Relaxed structures: Sc4SbBi3

The amount of Pb in Sc4SbBi3 was varied, by putting it in place of one Sc atom (next to 5 Bi and 1 Sb) in cells of 48, 32 and 16 atoms. In each cell the atoms and the lattice relaxed.

Sc4SbBi3 (P2/c), relaxed in PBEsol:
{"group": "P2/c", "cell": {"a": 7.238, "b": 8.343, "c": 7.235, "beta": 109.45}, "sites": [["Bi", "2e", 0, 0.125, 0.25], ["Bi", "2e", 0, 0.3751, 0.75], ["Bi", "2f", 0.5, 0.1251, 0.75], ["Sb", "2f", 0.5, 0.3753, 0.25], ["Sc", "4g", 0.2523, 0.1281, 0.0031], ["Sc", "4g", 0.2555, 0.378, 0.4995]]}

Sc4SbBi3 (P2/c), relaxed in HSE06:
{"group": "P2/c", "cell": {"a": 7.309, "b": 8.423, "c": 7.307, "beta": 109.46}, "sites": [["Bi", "2e", 0, 0.1251, 0.25], ["Bi", "2e", 0, 0.3752, 0.75], ["Bi", "2f", 0.5, 0.1252, 0.75], ["Sb", "2f", 0.5, 0.3753, 0.25], ["Sc", "4g", 0.2517, 0.1278, 0.0028], ["Sc", "4g", 0.2548, 0.3777, 0.4994]]}

Pb substituting for Sc (next to 5 Bi and 1 Sb) in Sc4SbBi3 (P2/c), 4.17% Pb, relaxed in r2SCAN:
48
Lattice="-2.4543 8.4948 6.9331 -7.3576 -8.4949 0.0045 4.9086 -8.4996 6.9366" pbc="T T T"
Bi -0.602 -3.176 1.739
Sb -4.226 -5.199 1.826
Bi -0.7 1.061 1.794
Sc -3.078 1.086 3.448
Sc -3.068 -7.404 3.455
Sc -6.703 -5.282 3.469
Sc 0.655 -5.282 3.467
Sc -3.069 -3.143 3.524
Sc 0.626 -1.086 3.493
Bi -5.436 1.061 5.142
Bi -1.834 -9.557 5.209
Bi -5.512 -7.427 5.208
Bi 1.84 -7.442 5.196
Bi -1.832 -5.305 5.211
Sb -5.516 -3.177 5.216
Sb 1.833 -3.191 5.207
Bi -1.817 -1.039 5.235
Bi -1.836 3.188 5.206
Sc -0.571 -11.712 6.935
Sc -4.298 -9.59 6.917
Sc 3.062 -9.59 6.914
Sc -0.611 -7.427 6.947
Sc -4.328 -5.282 6.944
Sc 3.025 -5.294 6.933
Sc -7.932 -3.207 6.935
Sc -0.574 -3.213 6.932
Sc -4.297 -1.084 6.924
Sc -4.33 3.211 6.939
Pb -7.968 1.092 6.963
Sc -0.599 1.099 6.963
Sb 0.593 -5.333 8.641
Bi -3.063 -11.7 8.662
Bi 0.611 -9.565 8.665
Bi -3.069 -7.444 8.667
Sb -6.747 -5.313 8.668
Bi -3.058 -3.19 8.665
Bi -6.698 -1.132 8.736
Bi 0.609 -1.073 8.66
Bi -3.064 1.068 8.675
Sc -1.831 -9.589 10.425
Sc -5.527 -7.417 10.381
Sc -1.806 -5.295 10.395
Sc 1.77 -3.275 10.361
Sc -5.56 -3.212 10.409
Sc -1.834 -1.096 10.421
Bi -4.349 -9.664 12.055
Bi -4.338 -5.246 12.072
Sb -0.623 -3.206 12.131

Pb substituting for Sc (next to 5 Bi and 1 Sb) in Sc4SbBi3 (P2/c), 4.17% Pb, relaxed in PBEsol:
48
Lattice="-2.4283 8.4053 6.8442 -7.2652 -8.4046 0.0085 4.8415 -8.4078 6.8393" pbc="T T T"
Bi -0.597 -3.142 1.716
Sb -4.17 -5.139 1.806
Bi -0.697 1.047 1.774
Sc -3.034 -7.32 3.408
Sc -6.614 -5.22 3.429
Sc 0.648 -5.223 3.42
Sc 0.619 -1.077 3.449
Sc -3.049 1.078 3.405
Sc -3.029 -3.099 3.489
Bi -1.819 -9.46 5.134
Bi 1.813 -7.363 5.125
Bi -5.447 -7.348 5.14
Bi -1.814 -5.247 5.141
Sb 1.807 -3.156 5.136
Sb -5.45 -3.143 5.149
Bi -5.378 1.05 5.083
Bi -1.816 3.151 5.136
Bi -1.794 -1.016 5.171
Sc -0.564 -11.588 6.843
Sc -4.252 -9.49 6.824
Sc 3.016 -9.492 6.812
Sc -0.612 -7.351 6.848
Sc 2.977 -5.236 6.836
Sc -7.834 -3.177 6.846
Sc -0.569 -3.181 6.839
Sc -4.248 -1.074 6.833
Sc -4.281 -5.223 6.854
Pb -7.877 1.088 6.885
Sc -0.589 1.098 6.882
Sc -4.281 3.183 6.851
Bi -3.033 -11.573 8.548
Bi 0.6 -9.459 8.548
Sb 0.577 -5.283 8.519
Bi 0.596 -1.061 8.547
Bi -3.037 -7.364 8.553
Sb -6.665 -5.25 8.561
Bi -3.028 -3.154 8.554
Bi -6.622 -1.118 8.621
Bi -3.032 1.057 8.561
Sc -5.468 -7.335 10.244
Sc 1.73 -3.252 10.213
Sc -1.813 -9.49 10.285
Sc -1.786 -5.237 10.255
Sc -5.502 -3.178 10.274
Sc -1.816 -1.085 10.284
Bi -4.301 -9.559 11.895
Bi -4.29 -5.188 11.914
Sb -0.623 -3.169 11.969

Pb substituting for Sc (next to 5 Bi and 1 Sb) in Sc4SbBi3 (P2/c), 4.17% Pb, relaxed in HSE06:
48
Lattice="-2.4486 8.4738 6.917 -7.3389 -8.4733 0.0043 4.8978 -8.4792 6.9213" pbc="T T T"
Bi -0.6 -3.169 1.735
Sb -4.215 -5.186 1.821
Bi -0.701 1.059 1.793
Sc -3.061 -7.385 3.445
Sc -3.072 1.084 3.443
Sc -6.686 -5.27 3.459
Sc 0.653 -5.27 3.459
Sc -3.059 -3.133 3.517
Sc 0.625 -1.083 3.483
Bi -5.425 1.06 5.134
Bi -1.829 -9.533 5.196
Bi -5.497 -7.409 5.197
Bi 1.836 -7.423 5.184
Bi -1.827 -5.292 5.199
Sb -5.502 -3.17 5.204
Sb 1.828 -3.184 5.197
Bi -1.811 -1.036 5.224
Bi -1.829 3.181 5.196
Sc -0.569 -11.684 6.919
Sc -4.285 -9.566 6.902
Sc 3.06 -9.564 6.899
Sc -0.609 -7.41 6.931
Sc -4.315 -5.269 6.928
Sc 3.022 -5.282 6.918
Sc -7.911 -3.196 6.92
Sc -0.573 -3.204 6.916
Sc -4.285 -1.081 6.907
Pb -7.958 1.085 6.944
Sc -0.599 1.095 6.947
Sc -4.319 3.203 6.924
Bi -3.054 -11.67 8.643
Bi 0.612 -9.542 8.644
Bi -3.061 -7.424 8.647
Sb -6.73 -5.301 8.648
Sb 0.591 -5.321 8.618
Bi -3.049 -3.182 8.645
Bi 0.609 -1.07 8.642
Bi -6.68 -1.127 8.716
Bi -3.055 1.065 8.656
Sc 1.765 -3.272 10.335
Sc -1.824 -9.563 10.403
Sc -5.509 -7.398 10.361
Sc -1.8 -5.283 10.372
Sc -5.545 -3.203 10.384
Sc -1.829 -1.093 10.397
Bi -4.337 -9.644 12.024
Bi -4.325 -5.232 12.043
Sb -0.619 -3.197 12.104

Pb substituting for Sc (next to 5 Bi and 1 Sb) in Sc4SbBi3 (P2/c), 6.25% Pb, relaxed in r2SCAN:
32
Lattice="4.9153 -0.0012 6.9354 -2.4647 8.5253 6.9414 -2.4634 -8.5265 6.9433" pbc="T T T"
Sc 0.628 -1.097 3.488
Bi -1.829 -1.043 5.236
Bi 1.848 1.066 5.197
Bi -1.832 3.174 5.231
Sc -0.579 -3.229 6.937
Sc 3.07 -1.096 6.909
Sc -0.58 5.306 6.937
Sc -0.612 1.091 6.959
Bi 0.589 -1.043 8.645
Sb 0.593 3.175 8.65
Bi -3.07 -3.221 8.671
Bi 4.213 1.063 8.733
Bi -3.071 5.345 8.671
Sb 0.67 -5.218 8.76
Sc -1.803 -5.302 10.407
Sc 1.797 -3.097 10.413
Sc -1.853 -1.094 10.435
Sc 1.828 1.086 10.387
Sc -1.82 3.219 10.41
Sc 1.798 5.187 10.414
Bi 3.011 -5.224 12.059
Bi -0.536 1.063 12.085
Sb -0.631 -3.181 12.153
Sb -0.631 5.302 12.152
Sc 0.574 -5.306 13.877
Sc 0.594 -1.095 13.867
Pb -3.081 1.099 13.904
Sc 0.561 3.222 13.891
Bi 1.828 1.064 15.616
Bi -1.799 -1.172 15.695
Sc -0.633 1.091 17.33
Bi 0.55 -1.173 19.005

Pb substituting for Sc (next to 5 Bi and 1 Sb) in Sc4SbBi3 (P2/c), 6.25% Pb, relaxed in PBEsol:
32
Lattice="4.8499 -0.0009 6.8476 -2.4374 8.4312 6.8578 -2.4355 -8.4314 6.8587" pbc="T T T"
Sc 0.621 -1.087 3.446
Bi 1.822 1.054 5.133
Bi -1.807 -1.025 5.174
Bi -1.809 3.134 5.172
Sc 3.027 -1.086 6.819
Sc -0.572 -3.191 6.851
Sc -0.606 1.081 6.876
Sc -0.573 5.244 6.851
Bi 0.579 -1.029 8.535
Sb 0.581 3.137 8.539
Bi -3.038 -3.182 8.567
Bi 4.151 1.05 8.625
Bi -3.039 5.286 8.567
Sb 0.659 -5.154 8.654
Sc -1.782 -5.239 10.279
Sc 1.768 -3.049 10.287
Sc -1.83 -1.083 10.307
Sc 1.793 1.078 10.259
Sc -1.797 3.187 10.28
Sc 1.767 5.108 10.287
Bi 2.97 -5.166 11.906
Bi -0.542 1.053 11.94
Sb -0.627 -3.146 12.002
Sb -0.628 5.246 12.001
Sc 0.557 -5.243 13.704
Sc 0.577 -1.085 13.692
Pb -3.05 1.084 13.746
Sc 0.544 3.189 13.719
Bi 1.798 1.052 15.421
Bi -1.779 -1.164 15.51
Sc -0.636 1.086 17.114
Bi 0.533 -1.159 18.764

Pb substituting for Sc (next to 5 Bi and 1 Sb) in Sc4SbBi3 (P2/c), 6.25% Pb, relaxed in HSE06:
32
Lattice="4.9028 -0.0013 6.9181 -2.4596 8.5058 6.9248 -2.4576 -8.5066 6.9264" pbc="T T T"
Sc 0.627 -1.092 3.476
Bi -1.823 -1.041 5.223
Bi 1.842 1.064 5.185
Bi -1.824 3.167 5.223
Sc -0.578 -3.225 6.92
Sc 3.066 -1.091 6.892
Sc -0.613 1.086 6.942
Sc -0.579 5.304 6.92
Bi 0.588 -1.042 8.622
Sb 0.589 3.168 8.624
Bi -3.065 5.332 8.649
Sb 0.667 -5.206 8.736
Bi -3.064 -3.21 8.65
Bi 4.198 1.062 8.714
Sc -1.798 -5.289 10.379
Sc 1.793 -3.09 10.388
Sc -1.848 -1.089 10.41
Sc 1.82 1.085 10.365
Sc -1.817 3.213 10.384
Sc 1.793 5.166 10.389
Bi 3.006 -5.213 12.031
Sb -0.63 -3.174 12.123
Bi -0.54 1.063 12.057
Sb -0.631 5.293 12.122
Sc 0.575 -5.293 13.842
Sc 0.591 -1.091 13.832
Pb -3.081 1.082 13.874
Sc 0.558 3.214 13.857
Bi 1.824 1.062 15.577
Bi -1.789 -1.171 15.663
Sc -0.631 1.093 17.288
Bi 0.544 -1.171 18.952

Pb substituting for Sc (next to 5 Bi and 1 Sb) in Sc4SbBi3 (P2/c), 12.5% Pb, relaxed in r2SCAN:
16
Lattice="-2.4807 -0.0001 6.9905 7.4213 -0.0022 -0.0099 -0.0025 8.5984 -0.0011" pbc="T T T"
Pb 1.854 1.108 0.023
Sc 5.524 3.252 -0.005
Bi -0.602 5.37 1.733
Bi 6.706 1.069 1.804
Sb 3.132 3.311 1.799
Bi 3.129 7.443 1.792
Sc 4.312 1.105 3.468
Sc 0.658 3.254 3.488
Sc 4.278 5.351 3.494
Sc 0.623 7.486 3.512
Bi 1.938 1.071 5.174
Bi 5.523 3.305 5.176
Bi 5.523 7.44 5.176
Sb 1.831 5.367 5.25
Sc -0.582 5.347 6.985
Sc 3.078 7.485 6.957

Pb substituting for Sc (next to 5 Bi and 1 Sb) in Sc4SbBi3 (P2/c), 12.5% Pb, relaxed in PBEsol:
16
Lattice="-2.4526 -0.0004 6.9075 7.3361 -0.0016 -0.0102 -0.0018 8.4976 -0.0011" pbc="T T T"
Pb 1.833 1.099 0.033
Sc 5.46 3.217 -0.008
Bi -0.598 5.306 1.714
Bi 6.626 1.055 1.783
Sb 3.1 3.276 1.778
Bi 3.096 7.356 1.77
Sc 4.256 1.095 3.425
Sc 0.656 3.218 3.444
Sc 4.227 5.289 3.456
Sc 0.62 7.393 3.47
Bi 1.91 1.057 5.114
Bi 5.462 3.263 5.112
Bi 5.463 7.36 5.114
Sb 1.812 5.303 5.186
Sc -0.574 5.282 6.9
Sc 3.042 7.393 6.87

Pb substituting for Sc (next to 5 Bi and 1 Sb) in Sc4SbBi3 (P2/c), 12.5% Pb, relaxed in HSE06:
16
Lattice="-2.4741 -0.0026 6.9714 7.403 0 -0.0094 0 8.5781 -0.0032" pbc="T T T"
Pb 1.848 1.097 0.023
Sc 5.514 3.246 -0.006
Bi -0.6 5.358 1.728
Bi 6.69 1.069 1.799
Sb 3.126 3.305 1.79
Bi 3.125 7.425 1.789
Sc 4.302 1.106 3.459
Sc 0.659 3.245 3.475
Sc 4.269 5.335 3.485
Sc 0.624 7.47 3.501
Bi 1.932 1.069 5.161
Bi 5.515 3.296 5.163
Sb 1.827 5.354 5.236
Bi 5.511 7.423 5.159
Sc 3.073 7.469 6.937
Sc -0.58 5.335 6.964
